Relaxed structures: WMo6

Films of WMo6 with (110) faces were cut to different thicknesses. Each has the bulk's composition, and bare surfaces. Indices refer to the conventional cell of the ordered crystal (C2/m). On the cubic axes of the simpler crystal in which Mo and W aren't told apart, (110) is of the type {431}. The in-plane lattice was held at the bulk's, and all atoms relaxed.

The (110) surface of WMo6 (C2/m), 4.3 Å film, relaxed in PBE (Quantum ESPRESSO):
7
Lattice="2.7421 0 0 -0.9182 9.319 0 0 0 16.7223" pbc="T T F"
Mo 1.69 0.706 6.771
Mo -0.058 3.179 7.275
Mo 0.937 5.764 7.748
W 1.824 8.245 8.361
Mo 0.887 1.408 8.974
Mo 1.881 3.992 9.447
Mo 0.134 6.466 9.952

The (110) surface of WMo6 (C2/m), 13.0 Å film, relaxed in PBE (Quantum ESPRESSO):
21
Lattice="2.7421 0 0 -0.9182 9.319 0 0 0 25.4101" pbc="T T F"
Mo 1.798 0.784 6.701
Mo -0.046 3.227 7.23
Mo 0.884 5.74 7.82
W 1.821 8.223 8.324
Mo 0.923 1.435 8.984
Mo 1.819 3.949 9.592
Mo 0.02 6.46 10.211
Mo 0.919 8.957 10.832
Mo -0.012 2.16 11.482
Mo 0.907 4.671 12.078
W 1.824 7.171 12.705
Mo 0.917 0.353 13.332
Mo 1.836 2.863 13.928
Mo -0.013 5.386 14.578
Mo 0.886 7.883 15.199
Mo 0.005 1.074 15.818
Mo 0.901 3.588 16.426
W 1.826 6.12 17.086
Mo 0.022 8.603 17.591
Mo 1.869 1.797 18.18
Mo 0.026 4.24 18.71
